Relaxed structures: In4P3Sb

One point defect at a time was put into In4P3Sb: P vacancy (site 2 of 2); Sb vacancy; In-on-Sb antisite. The perfect cell has 32 atoms. Its lattice was held, and the atoms relaxed.

In4P3Sb (Pmm2), relaxed in r2SCAN:
{"group": "Pmm2", "cell": {"a": 4.289, "b": 8.593, "c": 6.051}, "sites": [["In", "1c", 0.5, 0, 0.4883], ["In", "1d", 0.5, 0.5, 0.5382], ["In", "2g", 0, 0.2322, 0.9877], ["P", "1a", 0, 0, 0.2501], ["P", "2h", 0.5, 0.2388, 0.7495], ["Sb", "1b", 0, 0.5, 0.249]]}

In4P3Sb (Pmm2), relaxed in PBEsol:
{"group": "Pmm2", "cell": {"a": 4.263, "b": 8.556, "c": 6.026}, "sites": [["In", "1c", 0.5, 0, 0.4882], ["In", "1d", 0.5, 0.5, 0.5394], ["In", "2g", 0, 0.2319, 0.9876], ["P", "1a", 0, 0, 0.2503], ["P", "2h", 0.5, 0.2387, 0.7492], ["Sb", "1b", 0, 0.5, 0.2483]]}

In4P3Sb (Pmm2), relaxed in r2SCAN+D3(BJ)-ATM:
{"group": "Pmm2", "cell": {"a": 4.272, "b": 8.561, "c": 6.027}, "sites": [["In", "1c", 0.5, 0, 0.4881], ["In", "1d", 0.5, 0.5, 0.5385], ["In", "2g", 0, 0.2322, 0.9877], ["P", "1a", 0, 0, 0.2503], ["P", "2h", 0.5, 0.2387, 0.7494], ["Sb", "1b", 0, 0.5, 0.2489]]}

A neutral P vacancy (site 2 of 2) in In4P3Sb (Pmm2), 32-atom cell, relaxed in r2SCAN:
{"group": "Fmm2", "cell": {"a": 17.155, "b": 17.186, "c": 12.102}, "sites": [["In", "8c", 0, 0.0882, 0.5096], ["In", "8c", 0, 0.1219, 0.9995], ["In", "8d", 0.1172, 0, 0.2475], ["In", "8d", 0.1294, 0, 0.76], ["In", "16e", 0.1219, 0.249, 0.2324], ["In", "16e", 0.2469, 0.1165, 0.5067], ["P", "4a", 0, 0, 0.8746], ["P", "8d", 0.2421, 0, 0.3752], ["P", "16e", 0.1242, 0.1189, 0.6294], ["P", "16e", 0.1245, 0.1212, 0.1203], ["Sb", "8b", 0.25, 0.25, 0.3736], ["Sb", "8c", 0, 0.2334, 0.3825]]}

A neutral P vacancy (site 2 of 2) in In4P3Sb (Pmm2), 32-atom cell, relaxed in PBEsol:
{"group": "Fmm2", "cell": {"a": 17.05, "b": 17.112, "c": 12.052}, "sites": [["In", "8c", 0, 0.088, 0.5086], ["In", "8c", 0, 0.1216, 0.9995], ["In", "8d", 0.114, 0, 0.2496], ["In", "8d", 0.1297, 0, 0.7598], ["In", "16e", 0.1217, 0.2489, 0.2318], ["In", "16e", 0.2471, 0.1161, 0.5068], ["P", "4a", 0, 0, 0.874], ["P", "8d", 0.2411, 0, 0.3745], ["P", "16e", 0.124, 0.1189, 0.629], ["P", "16e", 0.1243, 0.1209, 0.1207], ["Sb", "8b", 0.25, 0.25, 0.3738], ["Sb", "8c", 0, 0.2333, 0.383]]}

A neutral P vacancy (site 2 of 2) in In4P3Sb (Pmm2), 32-atom cell, relaxed in r2SCAN+D3(BJ)-ATM:
{"group": "Fmm2", "cell": {"a": 17.089, "b": 17.121, "c": 12.053}, "sites": [["In", "8c", 0, 0.0881, 0.5097], ["In", "8c", 0, 0.1221, 0.999], ["In", "8d", 0.114, 0, 0.2485], ["In", "8d", 0.13, 0, 0.7603], ["In", "16e", 0.122, 0.2488, 0.232], ["In", "16e", 0.2469, 0.1162, 0.5068], ["P", "4a", 0, 0, 0.8742], ["P", "8d", 0.2407, 0, 0.3744], ["P", "16e", 0.1241, 0.1189, 0.6296], ["P", "16e", 0.1244, 0.1209, 0.1202], ["Sb", "8b", 0.25, 0.25, 0.3739], ["Sb", "8c", 0, 0.233, 0.3825]]}

A neutral Sb vacancy in In4P3Sb (Pmm2), 32-atom cell, spin-polarized, relaxed in r2SCAN:
{"group": "Fmm2", "cell": {"a": 17.155, "b": 17.186, "c": 12.102}, "sites": [["In", "8c", 0, 0.1248, 0.2654], ["In", "8c", 0, 0.141, 0.7508], ["In", "8d", 0.0873, 0, 0.9805], ["In", "8d", 0.134, 0, 0.4899], ["In", "16e", 0.1257, 0.2463, 0.0041], ["In", "16e", 0.2496, 0.1306, 0.2545], ["P", "8b", 0.25, 0.25, 0.1264], ["P", "8c", 0, 0.2382, 0.1236], ["P", "16e", 0.1234, 0.1287, 0.8715], ["P", "16e", 0.1268, 0.1292, 0.3798], ["Sb", "4a", 0, 0, 0.6259], ["Sb", "8d", 0.2275, 0, 0.1178]]}

A neutral Sb vacancy in In4P3Sb (Pmm2), 32-atom cell, spin-polarized, relaxed in PBEsol:
{"group": "Fmm2", "cell": {"a": 17.05, "b": 17.112, "c": 12.052}, "sites": [["In", "8c", 0, 0.1235, 0.2623], ["In", "8c", 0, 0.1412, 0.7519], ["In", "8d", 0.0873, 0, 0.9825], ["In", "8d", 0.1335, 0, 0.4892], ["In", "16e", 0.1256, 0.2468, 0.0038], ["In", "16e", 0.2497, 0.1305, 0.2548], ["P", "8b", 0.25, 0.25, 0.1266], ["P", "8c", 0, 0.2389, 0.1235], ["P", "16e", 0.1234, 0.1283, 0.8726], ["P", "16e", 0.1265, 0.129, 0.3789], ["Sb", "4a", 0, 0, 0.6269], ["Sb", "8d", 0.2279, 0, 0.1176]]}

A neutral Sb vacancy in In4P3Sb (Pmm2), 32-atom cell, spin-polarized, relaxed in r2SCAN+D3(BJ)-ATM:
{"group": "Fmm2", "cell": {"a": 17.089, "b": 17.121, "c": 12.053}, "sites": [["In", "8c", 0, 0.123, 0.2644], ["In", "8c", 0, 0.1414, 0.7507], ["In", "8d", 0.0871, 0, 0.9814], ["In", "8d", 0.1341, 0, 0.49], ["In", "16e", 0.1256, 0.2463, 0.0039], ["In", "16e", 0.2496, 0.1305, 0.2547], ["P", "8b", 0.25, 0.25, 0.1262], ["P", "8c", 0, 0.2376, 0.1237], ["P", "16e", 0.1234, 0.1285, 0.8716], ["P", "16e", 0.1267, 0.1291, 0.3796], ["Sb", "4a", 0, 0, 0.6261], ["Sb", "8d", 0.2273, 0, 0.1179]]}

A neutral In-on-Sb antisite in In4P3Sb (Pmm2), 32-atom cell, relaxed in r2SCAN:
{"group": "Fmm2", "cell": {"a": 17.155, "b": 17.186, "c": 12.102}, "sites": [["In", "4a", 0, 0, 0.1464], ["In", "8c", 0, 0.134, 0.2616], ["In", "8c", 0, 0.136, 0.7498], ["In", "8d", 0.1072, 0, 0.9632], ["In", "8d", 0.1319, 0, 0.4846], ["In", "16e", 0.1256, 0.2482, 0.0081], ["In", "16e", 0.2473, 0.1332, 0.2566], ["P", "8b", 0.25, 0.25, 0.1272], ["P", "8c", 0, 0.2475, 0.1244], ["P", "16e", 0.1244, 0.1321, 0.8696], ["P", "16e", 0.1261, 0.132, 0.3815], ["Sb", "4a", 0, 0, 0.6237], ["Sb", "8d", 0.2323, 0, 0.1227]]}

A neutral In-on-Sb antisite in In4P3Sb (Pmm2), 32-atom cell, relaxed in PBEsol:
{"group": "Fmm2", "cell": {"a": 17.05, "b": 17.112, "c": 12.052}, "sites": [["In", "4a", 0, 0, 0.1474], ["In", "8c", 0, 0.1345, 0.2627], ["In", "8c", 0, 0.1365, 0.7498], ["In", "8d", 0.1055, 0, 0.9627], ["In", "8d", 0.1323, 0, 0.4849], ["In", "16e", 0.1258, 0.2479, 0.0079], ["In", "16e", 0.2473, 0.1329, 0.2563], ["P", "8b", 0.25, 0.25, 0.1274], ["P", "8c", 0, 0.2469, 0.124], ["P", "16e", 0.1245, 0.1322, 0.8694], ["P", "16e", 0.126, 0.1319, 0.3817], ["Sb", "4a", 0, 0, 0.6241], ["Sb", "8d", 0.2312, 0, 0.1221]]}

A neutral In-on-Sb antisite in In4P3Sb (Pmm2), 32-atom cell, relaxed in r2SCAN+D3(BJ)-ATM:
{"group": "Fmm2", "cell": {"a": 17.089, "b": 17.121, "c": 12.053}, "sites": [["In", "4a", 0, 0, 0.1472], ["In", "8c", 0, 0.1342, 0.2621], ["In", "8c", 0, 0.1362, 0.7495], ["In", "8d", 0.1061, 0, 0.9628], ["In", "8d", 0.1322, 0, 0.4849], ["In", "16e", 0.1257, 0.248, 0.0081], ["In", "16e", 0.2472, 0.133, 0.2566], ["P", "8b", 0.25, 0.25, 0.1273], ["P", "8c", 0, 0.2473, 0.1241], ["P", "16e", 0.1244, 0.1321, 0.8694], ["P", "16e", 0.1261, 0.132, 0.3817], ["Sb", "4a", 0, 0, 0.6236], ["Sb", "8d", 0.2315, 0, 0.1223]]}
